Relaxed structures: NiMn

Biaxial strain was applied to NiMn in the (001) plane. Positive strain is tensile. The atoms and the rest of the lattice relaxed, so that the only stress is the imposed one.

NiMn (Pm-3m), spin-polarized, relaxed in LDA (our DFT code):
{"group": "Pm-3m", "cell": {"a": 2.828}, "sites": [["Mn", "1a", 0, 0, 0], ["Ni", "1b", 0.5, 0.5, 0.5]]}

NiMn (Pm-3m), spin-polarized, relaxed in OFR2 (VASP):
{"group": "Pm-3m", "cell": {"a": 2.883}, "sites": [["Mn", "1a", 0, 0, 0], ["Ni", "1b", 0.5, 0.5, 0.5]]}

NiMn (Pm-3m), -0.5% biaxial strain in the (001) plane, spin-polarized, relaxed in PBEsol (VASP):
{"group": "P4/mmm", "cell": {"a": 2.855, "c": 2.897}, "sites": [["Mn", "1a", 0, 0, 0], ["Ni", "1d", 0.5, 0.5, 0.5]]}

NiMn (Pm-3m), -0.5% biaxial strain in the (001) plane, spin-polarized, relaxed in LDA (our DFT code):
{"group": "P4/mmm", "cell": {"a": 2.814, "c": 2.853}, "sites": [["Mn", "1a", 0, 0, 0], ["Ni", "1d", 0.5, 0.5, 0.5]]}

NiMn (Pm-3m), -0.5% biaxial strain in the (001) plane, spin-polarized, relaxed in r2SCAN (our DFT code):
{"group": "P4/mmm", "cell": {"a": 2.909, "c": 2.943}, "sites": [["Mn", "1a", 0, 0, 0], ["Ni", "1d", 0.5, 0.5, 0.5]]}

NiMn (Pm-3m), -0.5% biaxial strain in the (001) plane, spin-polarized, relaxed in OFR2 (VASP):
{"group": "P4/mmm", "cell": {"a": 2.868, "c": 2.932}, "sites": [["Mn", "1a", 0, 0, 0], ["Ni", "1d", 0.5, 0.5, 0.5]]}

NiMn (Pm-3m), +0.5% biaxial strain in the (001) plane, spin-polarized, relaxed in PBEsol (VASP):
{"group": "P4/mmm", "cell": {"a": 2.884, "c": 2.84}, "sites": [["Mn", "1a", 0, 0, 0], ["Ni", "1d", 0.5, 0.5, 0.5]]}

NiMn (Pm-3m), +0.5% biaxial strain in the (001) plane, spin-polarized, relaxed in LDA (our DFT code):
{"group": "P4/mmm", "cell": {"a": 2.842, "c": 2.802}, "sites": [["Mn", "1a", 0, 0, 0], ["Ni", "1d", 0.5, 0.5, 0.5]]}

NiMn (Pm-3m), +0.5% biaxial strain in the (001) plane, spin-polarized, relaxed in r2SCAN (our DFT code):
{"group": "P4/mmm", "cell": {"a": 2.938, "c": 2.907}, "sites": [["Mn", "1a", 0, 0, 0], ["Ni", "1d", 0.5, 0.5, 0.5]]}

NiMn (Pm-3m), +0.5% biaxial strain in the (001) plane, spin-polarized, relaxed in OFR2 (VASP):
{"group": "P4/mmm", "cell": {"a": 2.897, "c": 2.845}, "sites": [["Mn", "1a", 0, 0, 0], ["Ni", "1d", 0.5, 0.5, 0.5]]}

NiMn (Pm-3m), +1% biaxial strain in the (001) plane, spin-polarized, relaxed in PBEsol (VASP):
{"group": "P4/mmm", "cell": {"a": 2.898, "c": 2.816}, "sites": [["Mn", "1a", 0, 0, 0], ["Ni", "1d", 0.5, 0.5, 0.5]]}

NiMn (Pm-3m), +1% biaxial strain in the (001) plane, spin-polarized, relaxed in LDA (our DFT code):
{"group": "P4/mmm", "cell": {"a": 2.857, "c": 2.779}, "sites": [["Mn", "1a", 0, 0, 0], ["Ni", "1d", 0.5, 0.5, 0.5]]}

NiMn (Pm-3m), +1% biaxial strain in the (001) plane, spin-polarized, relaxed in r2SCAN (our DFT code):
{"group": "P4/mmm", "cell": {"a": 2.953, "c": 2.89}, "sites": [["Mn", "1a", 0, 0, 0], ["Ni", "1d", 0.5, 0.5, 0.5]]}

NiMn (Pm-3m), +1% biaxial strain in the (001) plane, spin-polarized, relaxed in OFR2 (VASP):
{"group": "P4/mmm", "cell": {"a": 2.912, "c": 2.826}, "sites": [["Mn", "1a", 0, 0, 0], ["Ni", "1d", 0.5, 0.5, 0.5]]}

NiMn (Pm-3m), +1% biaxial strain in the (001) plane, other dimensions held, spin-polarized, relaxed in PBEsol (VASP):
{"group": "P4/mmm", "cell": {"a": 2.898, "c": 2.869}, "sites": [["Mn", "1a", 0, 0, 0], ["Ni", "1d", 0.5, 0.5, 0.5]]}

NiMn (Pm-3m), +1% biaxial strain in the (001) plane, other dimensions held, spin-polarized, relaxed in LDA (our DFT code):
{"group": "P4/mmm", "cell": {"a": 2.857, "c": 2.828}, "sites": [["Mn", "1a", 0, 0, 0], ["Ni", "1d", 0.5, 0.5, 0.5]]}

NiMn (Pm-3m), +1% biaxial strain in the (001) plane, other dimensions held, spin-polarized, relaxed in r2SCAN (our DFT code):
{"group": "P4/mmm", "cell": {"a": 2.953, "c": 2.924}, "sites": [["Mn", "1a", 0, 0, 0], ["Ni", "1d", 0.5, 0.5, 0.5]]}

NiMn (Pm-3m), +1% biaxial strain in the (001) plane, other dimensions held, spin-polarized, relaxed in OFR2 (VASP):
{"group": "P4/mmm", "cell": {"a": 2.912, "c": 2.883}, "sites": [["Mn", "1a", 0, 0, 0], ["Ni", "1d", 0.5, 0.5, 0.5]]}
